Relaxed structures: ScZnIn2

In ScZnIn2, every Sc atom was replaced by Ti or Hf. Each began in the structure of ScZnIn2, and the atoms and the lattice relaxed within its symmetry.

ScZnIn2 (P4/mmm), relaxed in optB86b-vdW (VASP):
{"group": "P4/mmm", "cell": {"a": 4.35, "c": 4.273}, "sites": [["In", "2e", 0, 0.5, 0.5], ["Sc", "1a", 0, 0, 0], ["Zn", "1c", 0.5, 0.5, 0]]}

ScZnIn2 (P4/mmm), relaxed in rMS-RPBEl (VASP):
{"group": "P4/mmm", "cell": {"a": 4.376, "c": 4.316}, "sites": [["In", "2e", 0, 0.5, 0.5], ["Sc", "1a", 0, 0, 0], ["Zn", "1c", 0.5, 0.5, 0]]}

ScZnIn2 (P4/mmm), relaxed in HSE06 (our DFT code):
{"group": "P4/mmm", "cell": {"a": 4.361, "c": 4.315}, "sites": [["In", "2e", 0, 0.5, 0.5], ["Sc", "1a", 0, 0, 0], ["Zn", "1c", 0.5, 0.5, 0]]}

ScZnIn2 (P4/mmm), relaxed in WC (SIESTA):
{"group": "P4/mmm", "cell": {"a": 4.313, "c": 4.262}, "sites": [["In", "2e", 0, 0.5, 0.5], ["Sc", "1a", 0, 0, 0], ["Zn", "1c", 0.5, 0.5, 0]]}

TiZnIn2 (P4/mmm), relaxed in rMS-RPBEl (VASP):
{"group": "P4/mmm", "cell": {"a": 4.238, "c": 4.146}, "sites": [["In", "2e", 0, 0.5, 0.5], ["Ti", "1a", 0, 0, 0], ["Zn", "1c", 0.5, 0.5, 0]]}

HfZnIn2 (P4/mmm), relaxed in PBEsol (our DFT code):
{"group": "P4/mmm", "cell": {"a": 4.263, "c": 4.248}, "sites": [["Hf", "1a", 0, 0, 0], ["In", "2e", 0, 0.5, 0.5], ["Zn", "1c", 0.5, 0.5, 0]]}

HfZnIn2 (P4/mmm), relaxed in optB86b-vdW (VASP):
{"group": "P4/mmm", "cell": {"a": 4.296, "c": 4.279}, "sites": [["Hf", "1a", 0, 0, 0], ["In", "2e", 0, 0.5, 0.5], ["Zn", "1c", 0.5, 0.5, 0]]}

HfZnIn2 (P4/mmm), relaxed in rMS-RPBEl (VASP):
{"group": "P4/mmm", "cell": {"a": 4.304, "c": 4.275}, "sites": [["Hf", "1a", 0, 0, 0], ["In", "2e", 0, 0.5, 0.5], ["Zn", "1c", 0.5, 0.5, 0]]}

HfZnIn2 (P4/mmm), relaxed in HSE06 (our DFT code):
{"group": "P4/mmm", "cell": {"a": 4.316, "c": 4.276}, "sites": [["Hf", "1a", 0, 0, 0], ["In", "2e", 0, 0.5, 0.5], ["Zn", "1c", 0.5, 0.5, 0]]}

HfZnIn2 (P4/mmm), relaxed in WC (SIESTA):
{"group": "P4/mmm", "cell": {"a": 4.273, "c": 4.257}, "sites": [["Hf", "1a", 0, 0, 0], ["In", "2e", 0, 0.5, 0.5], ["Zn", "1c", 0.5, 0.5, 0]]}

TiZnIn2 (P4/mmm), held on the lattice of ScZnIn2, relaxed in rMS-RPBEl (VASP):
{"group": "P4/mmm", "cell": {"a": 4.375, "c": 4.315}, "sites": [["In", "2e", 0, 0.5, 0.5], ["Ti", "1a", 0, 0, 0], ["Zn", "1c", 0.5, 0.5, 0]]}

TiZnIn2 (P4/mmm), held on the lattice of ScZnIn2, relaxed in HSE06 (our DFT code):
{"group": "P4/mmm", "cell": {"a": 4.361, "c": 4.315}, "sites": [["In", "2e", 0, 0.5, 0.5], ["Ti", "1a", 0, 0, 0], ["Zn", "1c", 0.5, 0.5, 0]]}

TiZnIn2 (P4/mmm), held on the lattice of ScZnIn2, relaxed in WC (SIESTA):
{"group": "P4/mmm", "cell": {"a": 4.313, "c": 4.262}, "sites": [["In", "2e", 0, 0.5, 0.5], ["Ti", "1a", 0, 0, 0], ["Zn", "1c", 0.5, 0.5, 0]]}
